Relaxed structures from a DFT study of interstitial P in GaN (P63mc)

They can include metastable forms and reference structures, such as a clean host or a free molecule. Learned potentials proposed many of the starting structures, and made any amorphous part.

A periodic cell (Ga70N70P, charge +4, atomic moments summing to 0.8 μB), relaxed in r2SCAN:
141
Lattice="9.5516 5.5146 -5.1844 3.1839 11.0292 5.1844 11.1435 -2.7573 5.1844" pbc="T T T"
N 9.616 7.36 -3.354
N 7.963 4.61 -3.23
N 11.153 4.603 -3.223
Ga 6.364 3.688 -2.587
Ga 9.553 3.687 -2.592
Ga 7.951 6.416 -2.573
Ga 11.21 6.412 -2.563
N 9.551 3.708 -0.657
N 7.979 6.456 -0.651
N 6.369 3.704 -0.643
N 12.744 3.681 -0.646
N 15.947 3.671 -0.625
N 11.15 6.446 -0.641
N 14.336 6.428 -0.63
N 9.563 9.193 -0.643
N 12.747 9.196 -0.612
N 11.147 11.955 -0.623
N 1.392 1.045 -0.51
N 19.34 3.828 -0.3
Ga 9.544 1.878 -0.07
Ga 3.194 1.881 0.044
Ga 6.317 1.879 -0.043
Ga 12.754 1.855 -0.019
Ga 4.79 4.603 0.026
Ga 7.963 4.615 -0.001
Ga 11.148 4.599 -0.011
Ga 14.313 4.591 0.007
Ga 6.375 7.364 0.015
Ga 9.559 7.364 0.004
Ga 12.741 7.363 0.015
Ga 15.903 7.366 -0.009
Ga 7.972 10.127 0.01
Ga 11.154 10.117 0.015
Ga 14.337 10.118 0.013
Ga 12.742 12.867 -0.005
Ga 17.346 4.617 0.23
N 6.296 1.896 1.918
N 9.543 1.909 1.89
N 11.154 4.597 1.936
N 15.943 7.341 1.93
N 9.549 7.363 1.942
N 17.533 10.114 1.939
N 12.734 12.888 1.943
N 15.937 12.877 1.942
N 4.794 -0.912 1.964
N 12.734 1.837 1.961
N 15.912 1.838 1.959
N 3.191 1.853 1.972
N 1.609 4.604 1.977
N 4.768 4.612 1.968
N 7.957 4.618 1.952
N 14.331 4.576 1.952
N 12.745 7.349 1.979
N 19.105 7.345 1.991
N 6.365 7.37 1.962
N 7.959 10.123 1.955
N 11.15 10.114 1.984
N 14.334 10.11 1.983
N 9.537 12.888 1.952
N 17.494 4.607 2.082
Ga 11.146 0.947 2.444
Ga 7.882 1.085 2.447
Ga 14.336 11.978 2.545
Ga 4.765 0.916 2.607
Ga 14.332 0.915 2.603
Ga 3.201 3.691 2.631
Ga 6.358 3.731 2.598
Ga 9.555 3.726 2.58
Ga 12.73 3.685 2.597
Ga 4.78 6.446 2.605
Ga 11.124 6.427 2.554
Ga 14.357 6.415 2.56
Ga 7.956 6.456 2.591
Ga 20.72 6.488 2.618
Ga 6.371 9.205 2.591
Ga 9.536 9.191 2.574
Ga 12.739 9.186 2.585
Ga 15.952 9.184 2.551
Ga 19.106 9.207 2.618
Ga 17.517 11.947 2.586
Ga 7.952 11.953 2.587
Ga 11.136 11.976 2.555
Ga 15.935 14.701 2.59
Ga 15.884 3.649 2.656
Ga 17.507 6.464 2.665
Ga 9.413 -0.464 3.489
N 8.001 0.858 4.51
N 9.566 3.618 4.536
N 6.384 3.673 4.547
N 7.961 6.434 4.54
N 11.091 6.375 4.501
N 14.378 6.384 4.508
N 3.181 9.208 4.535
N 6.34 9.232 4.548
N 9.514 9.184 4.534
N 15.968 9.169 4.501
N 17.517 11.946 4.548
N 7.908 11.953 4.544
N 11.115 11.992 4.524
N 14.331 11.995 4.505
N 20.726 11.999 4.537
N 14.337 0.92 4.552
N 12.721 3.634 4.552
N 15.927 3.668 4.58
N 4.785 6.439 4.558
N 17.517 6.451 4.589
N 19.12 9.21 4.561
N 11.171 0.661 4.73
N 12.731 9.162 4.654
Ga 12.73 7.15 5.028
Ga 14.436 10.166 5.003
Ga 11.049 10.17 5.052
Ga 12.794 1.83 5.234
Ga 7.974 4.599 5.179
Ga 11.133 4.557 5.198
Ga 14.336 4.56 5.202
Ga 9.543 7.346 5.183
Ga 6.373 7.366 5.178
Ga 15.923 7.356 5.203
Ga 4.75 10.091 5.218
Ga 7.936 10.12 5.196
Ga 17.527 10.109 5.195
Ga 20.709 10.133 5.186
Ga 19.104 12.852 5.198
Ga 22.316 12.856 5.205
Ga 9.537 1.848 5.265
P 11.221 -0.916 5.351
Ga 12.764 9.043 6.782
N 12.734 7.217 7.024
N 14.367 10.1 7.003
N 11.141 4.583 7.144
N 14.33 4.591 7.145
N 9.562 7.359 7.136
N 11.145 10.125 7.114
N 15.905 7.377 7.169
N 17.48 10.106 7.168
Ga 12.741 3.691 7.798
Ga 11.128 6.419 7.771
Ga 14.337 6.415 7.774
Ga 9.546 9.175 7.787
Ga 15.891 9.2 7.775

A periodic cell (Ga36N36P, charge -1), relaxed in r2SCAN:
73
Lattice="9.5516 0 0 4.7758 8.2719 0 0 0 10.3689" pbc="T T T"
Ga 9.568 1.818 0.035
Ga 7.981 4.577 0.022
Ga 9.553 7.332 0.048
Ga 3.189 1.834 0.058
Ga 6.382 1.814 0.075
Ga 11.152 4.579 0.061
N 6.595 7.423 1.707
N 12.734 7.357 1.81
N 4.861 4.575 1.864
N 6.41 1.804 2.009
N 9.583 1.803 1.982
N 3.222 1.875 1.994
N 8 4.573 1.969
N 11.173 4.573 2.001
N 9.617 7.331 1.984
Ga 4.932 6.513 2.141
Ga 8.024 0.824 2.644
Ga 1.627 0.88 2.627
Ga 4.789 0.905 2.615
Ga 9.585 3.642 2.621
Ga 6.398 3.655 2.598
Ga 8.005 6.427 2.568
Ga 3.258 3.746 2.67
Ga 11.245 6.409 2.663
N 5.149 7.281 3.842
P 4.102 6.096 4.339
N 7.905 6.397 4.527
N 4.756 0.907 4.577
N 7.899 0.89 4.605
N 1.666 1.052 4.582
N 3.141 3.6 4.626
N 6.395 3.601 4.557
N 9.523 3.63 4.564
N 10.88 6.407 4.604
Ga 6.444 7.47 5.124
Ga 6.35 1.804 5.209
Ga 9.537 1.786 5.182
Ga 7.952 4.567 5.179
Ga 11.106 4.567 5.207
Ga 9.41 7.356 5.211
Ga 3.206 1.842 5.252
Ga 4.82 4.349 5.347
Ga 12.358 7.422 5.407
N 9.521 1.817 7.141
N 7.945 4.555 7.135
N 6.313 7.328 7.08
N 3.178 1.807 7.194
N 6.335 1.812 7.166
N 11.12 4.567 7.167
N 9.489 7.347 7.161
N 4.772 4.504 7.267
N 12.624 7.372 7.306
Ga 4.718 6.401 7.718
Ga 7.92 6.392 7.744
Ga 1.563 0.908 7.754
Ga 4.756 0.895 7.837
Ga 7.934 0.947 7.83
Ga 3.141 3.634 7.833
Ga 6.387 3.625 7.833
Ga 9.538 3.646 7.802
Ga 11.046 6.389 7.833
N 1.604 0.95 9.684
N 7.967 0.944 9.748
N 4.796 6.428 9.692
N 8.004 6.386 9.669
N 4.785 0.904 9.78
N 6.41 3.635 9.756
N 3.178 3.664 9.763
N 9.568 3.654 9.756
N 11.115 6.396 9.751
Ga 6.446 7.374 10.207
Ga 4.802 4.558 10.311
Ga 12.709 7.357 10.278

A periodic cell (Ga70N70P, charge +3), relaxed in r2SCAN:
141
Lattice="9.5516 5.5146 -5.1844 3.1839 11.0292 5.1844 11.1435 -2.7573 5.1844" pbc="T T T"
N 7.96 4.545 -3.249
N 11.117 4.62 -3.238
N 9.366 7.466 -3.178
Ga 6.356 3.636 -2.594
Ga 9.566 3.64 -2.59
Ga 11.19 6.411 -2.571
Ga 7.954 6.199 -2.386
Ga 9.764 9.314 -2.373
N 12.735 3.688 -0.656
N 15.898 3.663 -0.663
N 11.123 6.446 -0.65
N 1.609 0.918 -0.649
N 6.375 3.679 -0.65
N 9.551 3.681 -0.643
N 14.307 6.442 -0.65
N 12.736 9.198 -0.637
N 11.151 11.943 -0.636
N 7.958 6.412 -0.534
N 9.575 9.203 -0.523
Ga 17.498 4.586 -0.258
Ga 6.349 1.836 -0.02
Ga 9.551 1.836 -0.022
Ga 12.751 1.846 -0.037
Ga 3.191 1.856 -0.01
Ga 4.793 4.595 0.001
Ga 11.146 4.592 -0.009
Ga 14.319 4.607 -0.024
Ga 12.729 7.364 0.004
Ga 15.887 7.37 -0.031
Ga 14.33 10.12 0.008
Ga 12.746 12.864 0.008
Ga 7.96 4.544 0.058
Ga 6.356 7.346 0.062
Ga 9.562 7.344 0.063
Ga 7.958 10.122 0.062
Ga 11.193 10.137 0.074
P 19.118 5.523 1.375
N 4.762 -0.911 1.944
N 9.552 1.848 1.937
N 3.149 1.858 1.945
N 6.332 1.854 1.924
N 12.771 1.858 1.91
N 15.952 1.86 1.933
N 1.641 4.624 1.936
N 4.793 4.606 1.946
N 11.162 4.602 1.939
N 14.363 4.612 1.934
N 12.718 7.358 1.948
N 15.877 7.378 1.936
N 17.519 10.075 1.945
N 9.547 12.849 1.949
N 7.962 4.588 1.982
N 17.704 4.705 1.978
N 19.109 7.13 2.007
N 9.544 7.348 1.984
N 6.366 7.352 1.983
N 7.952 10.106 1.984
N 11.148 10.113 1.994
N 14.319 10.116 1.955
N 12.736 12.857 1.955
N 15.918 12.867 1.955
Ga 7.927 0.931 2.49
Ga 11.177 0.939 2.483
Ga 4.763 0.921 2.58
Ga 14.339 0.927 2.575
Ga 15.869 3.647 2.608
Ga 3.23 3.691 2.603
Ga 6.367 3.675 2.599
Ga 9.568 3.694 2.567
Ga 12.749 3.682 2.575
Ga 4.778 6.435 2.609
Ga 7.954 6.429 2.617
Ga 11.138 6.433 2.598
Ga 14.287 6.444 2.59
Ga 6.361 9.189 2.617
Ga 9.55 9.19 2.611
Ga 12.737 9.191 2.605
Ga 15.894 9.222 2.595
Ga 19.106 9.248 2.615
Ga 7.956 11.944 2.599
Ga 11.145 11.95 2.605
Ga 14.327 11.948 2.592
Ga 17.512 11.946 2.578
Ga 15.917 14.709 2.579
Ga 17.307 6.547 2.798
N 9.549 -1.91 4.45
N 7.898 0.949 4.45
N 11.212 0.958 4.442
N 14.35 0.93 4.53
N 6.361 3.683 4.547
N 9.56 3.691 4.535
N 12.758 3.689 4.53
N 15.94 3.688 4.529
N 11.139 6.419 4.541
N 14.334 6.437 4.534
N 3.188 9.18 4.548
N 15.924 9.186 4.541
N 19.106 9.166 4.534
N 7.945 11.95 4.542
N 17.523 11.939 4.527
N 20.693 11.925 4.534
N 14.333 11.95 4.544
N 4.776 6.433 4.551
N 7.956 6.425 4.559
N 17.492 6.441 4.65
N 6.36 9.19 4.559
N 9.54 9.183 4.552
N 12.735 9.181 4.551
N 11.135 11.951 4.551
Ga 11.147 -0.919 4.914
Ga 9.554 1.841 4.911
Ga 12.773 1.859 5.151
Ga 7.952 4.594 5.175
Ga 11.163 4.592 5.174
Ga 14.335 4.61 5.186
Ga 9.55 7.345 5.178
Ga 12.726 7.337 5.164
Ga 6.366 7.351 5.189
Ga 15.875 7.377 5.242
Ga 4.772 10.104 5.176
Ga 7.952 10.112 5.179
Ga 11.132 10.103 5.159
Ga 14.325 10.11 5.162
Ga 17.51 10.113 5.176
Ga 20.703 10.097 5.189
Ga 22.286 12.829 5.154
Ga 19.11 12.853 5.159
N 11.144 4.556 7.129
N 14.345 4.605 7.131
N 9.552 7.337 7.128
N 12.732 7.314 7.108
N 11.131 10.103 7.117
N 14.336 10.105 7.121
N 17.526 10.122 7.124
N 15.914 7.358 7.166
Ga 9.528 9.178 7.733
Ga 12.73 9.157 7.674
Ga 12.771 3.709 7.787
Ga 11.139 6.423 7.764
Ga 14.326 6.434 7.784
Ga 15.942 9.197 7.752

A periodic cell (Ga36N36P, charge +3), relaxed in r2SCAN:
73
Lattice="9.5516 0 0 4.7758 8.2719 0 0 0 10.3689" pbc="T T T"
Ga 4.752 4.623 0.028
Ga 7.955 4.624 0.026
Ga 11.129 4.606 0.003
Ga 6.355 7.373 0.006
N 3.113 1.889 1.926
N 6.342 1.901 1.916
N 9.578 1.887 1.921
N 9.507 7.327 1.906
N 12.753 7.318 1.894
N 4.756 4.61 1.975
N 7.943 4.61 1.974
N 11.123 4.614 1.961
N 6.352 7.377 1.958
Ga 8.007 0.926 2.127
Ga 4.678 0.931 2.19
Ga 11.131 6.442 2.548
Ga 1.568 0.925 2.586
Ga 3.164 3.713 2.588
Ga 6.35 3.724 2.597
Ga 9.532 3.709 2.59
Ga 4.777 6.446 2.582
Ga 7.928 6.445 2.583
P 6.371 0.38 3.879
N 1.579 0.937 4.54
N 3.192 3.686 4.538
N 9.517 3.682 4.542
N 4.768 6.475 4.539
N 7.943 6.476 4.539
N 4.975 0.923 4.622
N 7.743 0.938 4.646
N 6.354 3.776 4.556
N 11.135 6.433 4.586
Ga 3.14 1.887 5.2
Ga 9.564 1.882 5.205
Ga 11.129 4.546 5.208
Ga 4.749 4.652 5.199
Ga 7.96 4.652 5.201
Ga 6.356 7.373 5.202
Ga 9.482 7.232 5.321
Ga 12.785 7.234 5.329
Ga 6.359 2.182 5.517
N 3.182 1.843 7.124
N 9.517 1.841 7.131
N 4.757 4.617 7.139
N 7.941 4.617 7.139
N 11.124 4.592 7.136
N 6.35 7.362 7.134
N 9.531 7.361 7.203
N 12.718 7.36 7.213
N 6.349 1.894 7.338
Ga 1.576 0.919 7.761
Ga 4.733 0.924 7.831
Ga 7.965 0.924 7.841
Ga 3.173 3.697 7.781
Ga 9.524 3.696 7.781
Ga 4.784 6.439 7.812
Ga 7.917 6.44 7.814
Ga 11.122 6.412 7.806
Ga 6.348 3.783 7.869
N 1.58 0.929 9.701
N 3.172 3.709 9.724
N 9.535 3.71 9.723
N 4.785 6.44 9.736
N 7.93 6.444 9.739
N 11.129 6.434 9.731
N 4.744 0.933 9.781
N 7.96 0.933 9.799
N 6.353 3.737 9.778
Ga 3.127 1.886 10.32
Ga 6.344 1.897 10.271
Ga 9.587 1.889 10.314
Ga 9.53 7.326 10.317
Ga 12.734 7.314 10.309

A periodic cell (Ga36N36P, charge +2, atomic moments summing to 0.7 μB), relaxed in r2SCAN:
73
Lattice="9.5516 0 0 4.7758 8.2719 0 0 0 10.3689" pbc="T T T"
Ga 3.194 1.833 0.017
Ga 6.377 1.845 0.016
Ga 4.75 4.547 0.031
Ga 7.961 4.541 0.028
Ga 11.14 4.604 0.01
Ga 6.352 7.359 0.037
Ga 12.704 7.378 0.036
Ga 9.663 7.415 0.069
N 9.553 1.834 1.932
N 7.977 4.532 1.948
N 3.211 1.837 1.956
N 6.379 1.838 1.958
N 4.778 4.554 1.954
N 11.155 4.6 1.96
N 6.383 7.341 2.022
N 9.638 7.393 1.963
N 12.717 7.372 1.953
Ga 8.069 6.398 2.39
Ga 1.605 0.97 2.527
Ga 4.719 6.394 2.493
Ga 4.798 0.935 2.622
Ga 7.966 0.924 2.598
Ga 3.19 3.667 2.611
Ga 6.365 3.662 2.591
Ga 9.587 3.652 2.577
Ga 11.172 6.43 2.634
N 8.157 6.386 4.316
N 4.742 6.426 4.431
N 1.629 0.927 4.505
N 7.982 0.925 4.55
N 9.626 3.626 4.538
N 6.391 3.682 4.548
Ga 6.456 7.314 4.532
N 4.803 0.926 4.57
N 3.213 3.665 4.562
N 11.193 6.43 4.578
Ga 8.047 4.562 4.964
Ga 3.209 1.831 5.19
Ga 6.396 1.846 5.18
Ga 9.583 1.795 5.177
Ga 4.785 4.617 5.189
Ga 11.188 4.594 5.181
Ga 9.6 7.356 5.159
Ga 12.781 7.362 5.171
P 6.64 6.079 6.468
N 3.16 1.792 7.141
N 9.547 1.835 7.133
N 6.388 1.866 7.131
N 11.107 4.603 7.131
N 7.807 4.835 7.092
N 9.607 7.392 7.136
N 12.765 7.365 7.137
N 4.663 4.558 7.193
N 6.398 7.229 7.629
Ga 1.585 0.932 7.83
Ga 7.953 0.925 7.788
Ga 4.797 0.961 7.777
Ga 3.097 3.617 7.809
Ga 6.272 3.647 7.821
Ga 9.576 3.667 7.769
Ga 11.183 6.439 7.765
Ga 4.596 6.361 7.982
Ga 8.259 6.555 8.132
N 4.787 0.936 9.72
N 7.957 0.924 9.726
N 3.157 3.658 9.744
N 6.363 3.686 9.735
N 9.539 3.684 9.695
N 11.158 6.43 9.709
N 1.592 0.916 9.769
N 4.742 6.411 9.871
N 8.028 6.44 9.963
Ga 9.543 1.84 10.36

A periodic cell (Ga36N36P, charge +3), relaxed in r2SCAN:
73
Lattice="9.5516 0 0 4.7758 8.2719 0 0 0 10.3689" pbc="T T T"
P 14.284 8.267 1.374
N 3.177 1.839 1.942
N 6.311 1.841 1.943
N 4.746 4.552 1.939
N 7.922 4.576 1.945
N 11.119 4.577 1.947
N 9.522 7.345 1.947
N 9.524 1.609 2.018
N 12.879 7.445 2
N 6.157 7.45 1.991
Ga 4.744 0.911 2.605
Ga 3.159 3.66 2.605
Ga 6.33 3.66 2.606
Ga 9.522 3.713 2.613
Ga 7.978 6.392 2.615
Ga 11.075 6.397 2.609
Ga 1.754 1.011 2.813
Ga 7.737 1.015 2.816
Ga 4.748 6.204 2.805
N 4.749 0.909 4.541
N 3.16 3.665 4.541
N 6.342 3.667 4.542
N 9.527 3.659 4.531
N 7.929 6.426 4.53
N 11.124 6.426 4.527
N 1.585 0.918 4.663
N 7.912 0.922 4.665
N 4.753 6.4 4.656
Ga 3.202 1.853 5.243
Ga 6.294 1.855 5.245
Ga 9.526 1.852 5.232
Ga 4.75 4.534 5.242
Ga 7.926 4.58 5.194
Ga 11.129 4.581 5.191
Ga 6.363 7.329 5.232
Ga 12.691 7.33 5.227
Ga 9.528 7.353 5.192
N 7.925 4.579 7.133
N 11.118 4.578 7.13
N 9.52 7.343 7.132
N 3.177 1.836 7.155
N 6.307 1.841 7.155
N 9.521 1.836 7.161
N 4.745 4.549 7.154
N 6.349 7.33 7.159
N 12.693 7.329 7.156
Ga 1.587 0.917 7.712
Ga 7.899 0.92 7.7
Ga 4.746 6.386 7.706
Ga 4.743 0.901 7.798
Ga 3.15 3.662 7.795
Ga 6.34 3.664 7.796
Ga 9.523 3.688 7.756
Ga 7.951 6.408 7.758
Ga 11.091 6.406 7.754
N 7.881 0.939 9.648
N 1.612 0.932 9.661
N 4.751 0.908 9.746
N 3.159 3.665 9.743
N 6.346 3.667 9.745
N 9.528 3.691 9.729
N 4.753 6.365 9.653
N 7.958 6.411 9.729
N 11.098 6.41 9.726
Ga 9.523 1.839 10.108
Ga 6.354 7.332 10.132
Ga 12.701 7.337 10.103
Ga 3.169 1.834 10.345
Ga 6.33 1.836 10.346
Ga 4.751 4.57 10.342
Ga 7.925 4.579 10.355
Ga 11.132 4.579 10.356
Ga 9.529 7.356 10.356

A periodic cell (Ga36N36P, charge +5), relaxed in HSE06:
73
Lattice="9.5516 0 0 4.7758 8.2719 0 0 0 10.3689" pbc="T T T"
Ga 4.8 4.579 0.008
Ga 11.24 4.6 0.039
Ga 3.206 1.864 0.076
Ga 7.967 4.63 0.106
Ga 6.38 7.316 0.065
Ga 9.576 7.337 0.06
Ga 12.796 7.308 0.054
P 9.626 1.799 0.184
Ga 6.268 1.817 0.264
N 9.621 1.833 1.851
N 4.823 4.561 1.938
N 11.181 4.575 1.95
N 3.225 1.827 1.994
N 7.985 4.595 2.006
N 6.41 7.343 1.98
N 9.573 7.35 1.991
N 12.775 7.336 1.998
N 6.395 1.829 2.136
Ga 1.686 0.877 2.625
Ga 7.978 0.865 2.639
Ga 3.225 3.661 2.619
Ga 9.592 3.728 2.597
Ga 4.837 6.4 2.581
Ga 11.148 6.417 2.583
Ga 4.769 0.882 2.684
Ga 6.394 3.707 2.66
Ga 7.995 6.442 2.654
N 9.573 3.692 4.541
N 4.856 6.403 4.515
N 11.123 6.403 4.519
N 1.618 0.92 4.565
N 4.785 0.917 4.628
N 3.211 3.661 4.565
N 6.401 3.713 4.604
N 7.987 6.454 4.601
N 7.994 0.889 4.688
Ga 12.767 7.142 5.044
Ga 6.322 1.901 5.105
Ga 9.648 1.897 5.107
Ga 3.199 1.839 5.246
Ga 4.778 4.601 5.171
Ga 7.993 4.631 5.191
Ga 11.188 4.594 5.161
Ga 9.58 7.348 5.236
Ga 6.394 7.355 5.223
Ga 7.97 0.724 6.811
N 12.753 7.198 7.041
N 4.723 4.635 7.123
N 11.206 4.618 7.14
N 3.175 1.819 7.22
N 6.466 1.871 7.243
N 9.481 1.874 7.196
N 7.991 4.605 7.196
N 6.372 7.393 7.199
N 9.585 7.375 7.19
Ga 9.664 3.779 7.642
Ga 6.278 3.843 7.669
Ga 1.558 0.939 7.836
Ga 3.2 3.66 7.8
Ga 11.154 6.448 7.805
Ga 4.798 6.452 7.798
Ga 7.984 6.485 7.816
Ga 4.793 0.917 7.851
Ga 7.91 2.321 8.684
N 6.51 3.561 9.687
N 3.221 3.658 9.742
N 4.818 6.413 9.742
N 4.796 0.914 9.804
N 9.522 3.365 9.842
N 7.985 6.426 9.767
N 11.182 6.435 9.755
N 1.411 1.028 9.893
N 8.194 1.043 10.054

A periodic cell (Ga36N36P, charge +4, net moment 1 μB), relaxed in HSE06:
73
Lattice="9.5516 0 0 4.7758 8.2719 0 0 0 10.3689" pbc="T T T"
Ga 4.786 4.593 0.019
Ga 6.379 7.314 0.049
Ga 3.194 1.869 0.061
Ga 7.971 4.614 0.1
Ga 11.231 4.588 0.055
Ga 9.58 7.334 0.051
Ga 12.79 7.32 0.066
P 9.647 1.829 0.2
Ga 6.197 1.853 0.292
N 9.643 1.823 1.873
N 3.237 1.835 1.983
N 4.814 4.573 1.958
N 7.985 4.593 2.006
N 11.197 4.592 1.974
N 6.41 7.335 1.965
N 9.581 7.349 1.985
N 12.775 7.34 2.013
N 6.391 1.834 2.146
Ga 1.706 0.868 2.607
Ga 7.985 0.874 2.635
Ga 3.224 3.667 2.635
Ga 9.604 3.732 2.587
Ga 4.834 6.407 2.596
Ga 7.999 6.442 2.635
Ga 11.154 6.42 2.605
Ga 4.768 0.877 2.686
Ga 6.391 3.716 2.665
N 1.661 0.899 4.525
N 9.575 3.692 4.516
N 4.849 6.408 4.531
N 11.129 6.399 4.543
N 4.784 0.911 4.616
N 3.203 3.663 4.583
N 6.392 3.711 4.598
N 7.992 6.46 4.573
N 8.001 0.893 4.676
Ga 6.324 1.891 5.105
Ga 9.691 1.882 5.055
Ga 12.762 7.167 5.071
Ga 3.207 1.836 5.243
Ga 4.776 4.599 5.187
Ga 7.995 4.636 5.16
Ga 11.167 4.584 5.193
Ga 9.578 7.346 5.234
Ga 6.402 7.351 5.215
Ga 8.028 0.779 6.839
N 9.624 1.817 7.025
N 4.724 4.626 7.139
N 7.97 4.669 7.117
N 12.744 7.227 7.06
N 3.196 1.823 7.216
N 6.419 1.847 7.186
N 11.133 4.579 7.176
N 6.375 7.375 7.193
N 9.586 7.369 7.185
Ga 9.553 3.676 7.646
Ga 6.316 3.836 7.65
Ga 1.588 0.927 7.795
Ga 4.799 0.91 7.828
Ga 3.175 3.666 7.803
Ga 11.147 6.425 7.806
Ga 4.788 6.452 7.796
Ga 7.989 6.481 7.799
Ga 7.808 2.294 8.754
N 6.444 3.596 9.732
N 3.221 3.665 9.747
N 4.806 6.426 9.746
N 4.786 0.913 9.792
N 7.99 6.418 9.759
N 11.186 6.435 9.763
N 1.418 1.029 9.893
N 9.607 3.407 9.963
N 8.209 1.052 10.114

A periodic cell (Ga36N36P, charge +3), relaxed in HSE06:
73
Lattice="9.5516 0 0 4.7758 8.2719 0 0 0 10.3689" pbc="T T T"
P 8.001 2.752 1.378
N 3.208 1.831 1.947
N 4.782 4.595 1.948
N 11.194 4.596 1.949
N 6.386 7.335 1.945
N 9.582 7.334 1.948
N 12.764 7.313 1.947
N 6.577 1.931 1.983
N 9.402 1.939 2.009
N 7.995 4.363 2.017
Ga 1.658 0.882 2.609
Ga 4.75 0.876 2.615
Ga 3.212 3.67 2.606
Ga 4.796 6.416 2.607
Ga 11.177 6.418 2.605
Ga 7.984 6.473 2.611
Ga 7.982 0.694 2.808
Ga 6.209 3.766 2.81
Ga 9.771 3.774 2.822
N 1.614 0.913 4.525
N 4.813 0.912 4.527
N 3.214 3.667 4.542
N 4.805 6.423 4.543
N 7.99 6.414 4.527
N 11.176 6.424 4.541
N 7.989 0.884 4.657
N 6.376 3.677 4.659
N 9.605 3.679 4.668
Ga 3.213 1.838 5.188
Ga 6.378 1.816 5.231
Ga 9.6 1.815 5.231
Ga 4.761 4.611 5.244
Ga 7.988 4.607 5.232
Ga 11.222 4.613 5.247
Ga 6.39 7.338 5.187
Ga 9.59 7.336 5.189
Ga 12.766 7.291 5.244
N 3.209 1.83 7.128
N 6.388 7.335 7.127
N 9.583 7.335 7.128
N 6.38 1.815 7.158
N 9.588 1.815 7.159
N 4.775 4.596 7.155
N 7.984 4.593 7.162
N 11.197 4.597 7.157
N 12.761 7.307 7.155
Ga 1.641 0.891 7.75
Ga 7.983 0.873 7.709
Ga 6.364 3.675 7.71
Ga 9.606 3.678 7.705
Ga 7.985 6.447 7.749
Ga 4.778 0.891 7.754
Ga 3.21 3.659 7.798
Ga 4.804 6.421 7.796
Ga 11.167 6.421 7.797
N 1.643 0.895 9.723
N 4.782 0.893 9.726
N 7.986 0.853 9.658
N 3.214 3.665 9.748
N 6.35 3.689 9.66
N 9.63 3.693 9.657
N 4.807 6.423 9.746
N 7.989 6.448 9.724
N 11.173 6.423 9.747
Ga 6.38 1.815 10.123
Ga 9.592 1.819 10.099
Ga 7.989 4.598 10.099
Ga 4.795 4.591 10.348
Ga 11.185 4.591 10.348
Ga 12.766 7.328 10.347
Ga 3.212 1.839 10.353
Ga 6.387 7.336 10.352
Ga 9.591 7.334 10.353

A periodic cell (Ga36N36P, charge +2, net moment 1 μB), relaxed in HSE06:
73
Lattice="9.5516 0 0 4.7758 8.2719 0 0 0 10.3689" pbc="T T T"
Ga 3.336 1.835 0.02
Ga 4.815 4.605 0.013
Ga 7.983 4.59 0.014
Ga 11.195 4.649 0.036
Ga 9.557 7.35 0.018
Ga 6.333 1.886 0.108
Ga 12.715 7.212 0.074
P 9.243 1.034 0.646
N 3.131 1.822 1.962
N 6.31 1.832 2.043
N 4.762 4.593 1.957
N 7.94 4.57 1.962
N 11.104 4.554 1.974
N 9.538 7.338 1.965
N 12.684 7.32 2.029
N 6.358 7.351 1.97
N 9.354 1.768 2.128
Ga 4.725 0.89 2.626
Ga 3.176 3.673 2.589
Ga 6.338 3.678 2.634
Ga 9.503 3.692 2.634
Ga 4.759 6.42 2.619
Ga 7.955 6.419 2.581
Ga 11.091 6.395 2.641
Ga 1.606 0.874 2.675
Ga 7.751 0.83 2.828
N 3.202 3.69 4.524
N 7.981 6.428 4.524
N 1.599 0.92 4.61
N 4.803 0.906 4.563
N 6.365 3.668 4.576
N 9.557 3.659 4.59
N 4.766 6.428 4.561
N 11.147 6.441 4.579
N 7.955 0.91 4.714
Ga 3.24 1.869 5.144
Ga 6.379 7.298 5.148
Ga 9.568 1.84 5.245
Ga 4.783 4.596 5.205
Ga 7.942 4.608 5.169
Ga 11.177 4.601 5.164
Ga 9.551 7.348 5.214
Ga 6.351 1.853 5.269
Ga 12.742 7.321 5.261
N 3.305 1.882 7.065
N 7.931 4.623 7.109
N 11.212 4.636 7.103
N 6.39 7.269 7.078
N 6.426 1.842 7.219
N 4.798 4.597 7.158
N 9.568 7.358 7.167
N 12.768 7.376 7.217
N 9.647 1.859 7.337
Ga 1.833 0.797 7.542
Ga 9.561 3.869 7.63
Ga 4.825 0.921 7.814
Ga 7.986 0.92 7.834
Ga 3.219 3.686 7.776
Ga 6.38 3.685 7.81
Ga 4.801 6.422 7.797
Ga 7.981 6.433 7.805
Ga 11.165 6.452 7.795
Ga 10.238 2.134 9.406
N 2.024 0.808 9.456
N 9.627 3.871 9.596
N 3.205 3.675 9.745
N 4.796 6.44 9.746
N 7.979 6.414 9.749
N 11.149 6.442 9.742
N 4.88 0.909 9.757
N 6.401 3.675 9.762
N 7.908 0.907 9.957
Ga 6.394 7.38 10.366
